Relaxed structures: Ti3V2CN4

Shear strain was applied to Ti3V2CN4 between [0001] and [1-100]. The strain is the decrease of the right angle between them, in hundredths of a radian. Only the atoms relaxed in the strained cells.

Ti3V2CN4 (R3m), +1.8% shear strain between [0001] and [1-100], relaxed in PBEsol (Quantum ESPRESSO):
{"group": "Cm", "cell": {"a": 5.1, "b": 2.945, "c": 12.108, "beta": 97.04}, "sites": [["C", "2a", 0.0009, 0.5, 0.5028], ["N", "2a", 0.0991, 0, 0.2963], ["N", "2a", 0.2004, 0.5, 0.1027], ["N", "2a", 0.3004, 0, 0.9008], ["N", "2a", 0.3998, 0.5, 0.699], ["Ti", "2a", 0.0012, 0, 0.0038], ["Ti", "2a", 0.0995, 0.5, 0.7978], ["Ti", "2a", 0.302, 0.5, 0.4006], ["V", "2a", 0.1978, 0, 0.5983], ["V", "2a", 0.3988, 0, 0.1981]]}

Ti3V2CN4 (R3m), +3.6% shear strain between [0001] and [1-100], relaxed in PBEsol (Quantum ESPRESSO):
{"group": "Cm", "cell": {"a": 5.101, "b": 2.945, "c": 12.079, "beta": 96.02}, "sites": [["C", "2a", 0.0008, 0.5, 0.5028], ["N", "2a", 0.0995, 0, 0.2963], ["N", "2a", 0.2, 0.5, 0.1027], ["N", "2a", 0.3006, 0, 0.9008], ["N", "2a", 0.3999, 0.5, 0.699], ["Ti", "2a", 0.0012, 0, 0.0038], ["Ti", "2a", 0.1, 0.5, 0.7978], ["Ti", "2a", 0.3037, 0.5, 0.4007], ["V", "2a", 0.1959, 0, 0.5982], ["V", "2a", 0.3983, 0, 0.198]]}

Ti3V2CN4 (R3m), +5.4% shear strain between [0001] and [1-100], relaxed in PBEsol (Quantum ESPRESSO):
{"group": "Cm", "cell": {"a": 5.102, "b": 2.945, "c": 12.051, "beta": 95.01}, "sites": [["C", "2a", 0.0007, 0.5, 0.5028], ["N", "2a", 0.0998, 0, 0.2962], ["N", "2a", 0.1995, 0.5, 0.1026], ["N", "2a", 0.3009, 0, 0.9009], ["N", "2a", 0.4001, 0.5, 0.6991], ["Ti", "2a", 0.0012, 0, 0.0038], ["Ti", "2a", 0.1005, 0.5, 0.7979], ["Ti", "2a", 0.3055, 0.5, 0.4009], ["V", "2a", 0.1941, 0, 0.598], ["V", "2a", 0.3976, 0, 0.1978]]}
